Relaxed structures: MgY2Pd3Al4

One point defect at a time was put into MgY2Pd3Al4: Al vacancy (site 1 of 3); Al vacancy (site 3 of 3); Kr interstitial. The perfect cell has 30 atoms. Its lattice was held, and the atoms relaxed.

MgY2Pd3Al4 (P-4m2), relaxed in r2SCAN:
{"group": "P-4m2", "cell": {"a": 4.138, "c": 11.142}, "sites": [["Al", "1c", 0.5, 0.5, 0.5], ["Al", "1d", 0, 0, 0.5], ["Al", "2g", 0, 0.5, 0.1507], ["Mg", "1a", 0, 0, 0], ["Pd", "1b", 0.5, 0.5, 0], ["Pd", "2g", 0, 0.5, 0.3709], ["Y", "2g", 0, 0.5, 0.737]]}

MgY2Pd3Al4 (P-4m2), relaxed in PBEsol:
{"group": "P-4m2", "cell": {"a": 4.092, "c": 11.186}, "sites": [["Al", "1c", 0.5, 0.5, 0.5], ["Al", "1d", 0, 0, 0.5], ["Al", "2g", 0, 0.5, 0.1508], ["Mg", "1a", 0, 0, 0], ["Pd", "1b", 0.5, 0.5, 0], ["Pd", "2g", 0, 0.5, 0.3695], ["Y", "2g", 0, 0.5, 0.7361]]}

A neutral Al vacancy (site 1 of 3) in MgY2Pd3Al4 (P-4m2), 30-atom cell, relaxed in r2SCAN:
{"group": "C222", "cell": {"a": 5.852, "b": 17.557, "c": 11.142}, "sites": [["Al", "2d", 0, 0, 0.5], ["Al", "4h", 0, 0.1629, 0.5], ["Al", "4h", 0, 0.3295, 0.5], ["Al", "4k", 0.25, 0.25, 0.1486], ["Al", "8l", 0.2433, 0.4194, 0.8418], ["Mg", "2a", 0, 0, 0], ["Mg", "4g", 0, 0.3366, 0], ["Pd", "2b", 0, 0.5, 0], ["Pd", "4g", 0, 0.1651, 0], ["Pd", "4k", 0.25, 0.25, 0.3705], ["Pd", "8l", 0.2181, 0.4255, 0.6175], ["Y", "4k", 0.25, 0.25, 0.7381], ["Y", "8l", 0.2408, 0.0852, 0.2661]]}

A neutral Al vacancy (site 1 of 3) in MgY2Pd3Al4 (P-4m2), 30-atom cell, relaxed in PBEsol:
{"group": "C222", "cell": {"a": 5.788, "b": 17.363, "c": 11.186}, "sites": [["Al", "2d", 0, 0, 0.5], ["Al", "4h", 0, 0.162, 0.5], ["Al", "4h", 0, 0.3298, 0.5], ["Al", "4k", 0.25, 0.25, 0.1495], ["Al", "8l", 0.2414, 0.4196, 0.8408], ["Mg", "2a", 0, 0, 0], ["Mg", "4g", 0, 0.3364, 0], ["Pd", "2b", 0, 0.5, 0], ["Pd", "4g", 0, 0.1654, 0], ["Pd", "4k", 0.25, 0.25, 0.3698], ["Pd", "8l", 0.2107, 0.4279, 0.6176], ["Y", "4k", 0.25, 0.25, 0.7355], ["Y", "8l", 0.2377, 0.0855, 0.2671]]}

A neutral Al vacancy (site 3 of 3) in MgY2Pd3Al4 (P-4m2), 30-atom cell, relaxed in r2SCAN:
29
Lattice="4.1382 4.1382 0 -8.2764 4.1382 0 0 0 11.1423" pbc="T T T"
Pd -2.069 6.207 0.019
Pd -2.325 2.046 0.152
Pd -5.952 6.23 0.152
Al -6.305 4.102 1.605
Al 2.069 4.138 1.6
Al -1.971 4.175 1.605
Y -4.123 2.102 2.946
Y 0 2.069 2.941
Y -4.154 6.175 2.946
Pd -6.238 4.146 4.117
Pd -2.038 4.131 4.117
Pd 2.069 4.138 4.111
Al -0.005 0.041 5.61
Al -2.04 2.062 5.605
Al 2.04 2.076 5.605
Al -4.138 4.138 5.574
Al 0.005 4.097 5.61
Al -2.069 6.207 5.589
Pd -4.142 6.233 7.052
Pd 0.003 6.182 7.052
Pd 0 2.069 7.199
Y -2.144 4.086 8.199
Y 2.069 4.138 8.174
Y -6.133 4.19 8.199
Al -0.079 6.044 9.554
Al -4.06 6.37 9.554
Mg -0.012 0.583 10.839
Mg 0.012 3.555 10.839
Mg -4.138 4.138 11.108

A neutral Al vacancy (site 3 of 3) in MgY2Pd3Al4 (P-4m2), 30-atom cell, relaxed in PBEsol:
29
Lattice="4.0924 4.0924 0 -8.1849 4.0924 0 0 0 11.1858" pbc="T T T"
Pd -2.046 6.139 0.026
Pd -2.311 2.019 0.153
Pd -5.874 6.166 0.153
Al -6.252 4.058 1.614
Al -1.933 4.127 1.614
Al 2.046 4.092 1.615
Y 0 2.046 2.959
Y -4.077 2.085 2.963
Y -4.108 6.1 2.963
Pd -6.173 4.103 4.117
Pd -2.012 4.082 4.117
Pd 2.046 4.092 4.117
Al -0.006 0.041 5.636
Al -2.018 2.039 5.63
Al 2.018 2.053 5.63
Al -4.092 4.092 5.595
Al 0.006 4.051 5.636
Al -2.046 6.139 5.606
Pd 0 6.115 7.092
Pd -4.092 6.162 7.092
Pd 0 2.046 7.251
Y -2.119 4.036 8.227
Y -6.066 4.149 8.227
Y 2.046 4.092 8.206
Al -0.086 5.982 9.583
Al -4.006 6.296 9.583
Mg -0.014 0.575 10.861
Mg 0.014 3.517 10.861
Mg -4.092 4.092 11.157

A neutral Kr interstitial in MgY2Pd3Al4 (P-4m2), 30-atom cell, relaxed in r2SCAN:
31
Lattice="4.1382 4.1382 0 -8.2764 4.1382 0 0 0 11.1423" pbc="T T T"
Mg -3.984 4.126 0.007
Pd -6.056 6.318 0.099
Mg -0.383 0.296 0.27
Kr -1.998 5.719 1.212
Al -2.132 2.516 1.464
Al -6.141 4.54 1.759
Al 1.851 3.989 1.992
Y -4.19 6.356 3.152
Y 0.057 1.92 3.27
Y -0.099 6.126 3.334
Pd -2.094 3.96 3.858
Pd -6.176 4.118 4.193
Pd 2.01 4.162 4.381
Al -4.022 4.194 5.481
Al -2.134 6.073 5.491
Al -2.036 2.161 5.622
Al -0.144 4.095 5.607
Al -6.177 6.21 5.61
Al -4.132 8.253 5.639
Pd -4.155 2.097 6.855
Pd 0.036 2.073 7.015
Pd -4.119 6.191 7.023
Y -6.073 4.103 7.779
Y 2.031 4.23 8.095
Y -2.072 4.198 8.178
Al -0.132 6.264 9.31
Al 0.437 1.83 9.395
Al -4.269 6.402 9.455
Pd -1.949 2.285 10.269
Pd -6.432 3.595 10.31
Mg 0.192 4.023 11.01

A neutral Kr interstitial in MgY2Pd3Al4 (P-4m2), 30-atom cell, relaxed in PBEsol:
31
Lattice="4.0924 4.0924 0 -8.1849 4.0924 0 0 0 11.1858" pbc="T T T"
Mg -3.908 4.104 0.015
Pd -5.999 6.251 0.083
Mg -0.346 0.299 0.305
Kr -1.944 5.742 1.188
Al -2.043 2.63 1.55
Al -6.06 4.498 1.772
Al 1.8 3.951 1.951
Y -4.119 6.272 3.148
Y 0.078 1.889 3.305
Y -0.102 6.044 3.328
Pd -2.07 3.925 3.875
Pd -6.1 4.066 4.205
Pd 2 4.113 4.335
Al -3.976 4.122 5.508
Al -2.096 6 5.518
Al -2.02 2.108 5.638
Al -0.121 4.049 5.617
Al -6.09 6.152 5.622
Al -4.092 8.144 5.651
Pd -4.113 2.06 6.918
Pd 0.041 2.039 7.031
Pd -4.06 6.103 7.064
Y -6.021 4.07 7.791
Y 1.989 4.186 8.138
Y -2.04 4.067 8.216
Al 0.378 1.788 9.419
Al -0.194 6.193 9.362
Al -4.217 6.345 9.486
Pd -6.338 3.586 10.32
Pd -2.013 2.2 10.4
Mg 0.132 3.961 11.028
